Crystal record: PdNi3Sn2Si2 (Pm)

PdNi3Sn2Si2 was derived from PdNi3Ge2Si2 (Pm; itself made from NiGe by substitution) by replacing Ge by Sn.

Method
PBEsol: plane-wave DFT (VASP), gave the structure
PET-OMat-S: machine-learned potential, relaxed for itself

Computing times, on virtual CPUs of a shared server
Method | k-points | One run
PBEsol (VASP) | 7×11×6 | 4.4 min on 2 CPUs
SCAN (VASP) | 7×11×6 | 4 min on 12 CPUs
PET-OMat-S | n/a | under 1 s on 1 CPU
One run is the wall time to compute the 8-atom cell from scratch, at fixed geometry with those k-points, plus any analysis of its bands, orbitals and charges, which differs between methods.

The density of states is a broadened average over interpolated bands, and can be 20% or more from the value at the Fermi level itself. The properties listed below are for a state with no moment on Ni.

Structure
data_PdNi3Sn2Si2
_symmetry_space_group_name_H-M 'Pm'
_symmetry_Int_Tables_number 6
_cell_length_a 5.272
_cell_length_b 3.631
_cell_length_c 6.285
_cell_angle_alpha 90
_cell_angle_beta 90.31
_cell_angle_gamma 90
loop_
_atom_site_label
_atom_site_fract_x
_atom_site_fract_y
_atom_site_fract_z
Si1 0.6972 0 0.0925
Si2 0.3109 0.5 0.9232
Ni1 0.4972 0 0.7571
Ni2 0.5063 0.5 0.2431
Ni3 0.9874 0.5 0.176
Sn1 0.2224 0 0.4072
Sn2 0.768 0.5 0.5764
Pd1 0.0105 0 0.8245

Properties
Formation energy (eV/atom): PBEsol gives −0.439, PET-OMat-S gives −0.364
Volume per atom (Å³): PBEsol gives 15.04, PET-OMat-S gives 15.64
Bulk modulus (GPa): PET-OMat-S gives 118
Density of states at E_F (states/eV per atom): PBEsol gives 0.43

It has no band gap in PBEsol.

Stability
At 0 K, PET-OMat-S finds no imaginary vibration in a supercell of 64 atoms.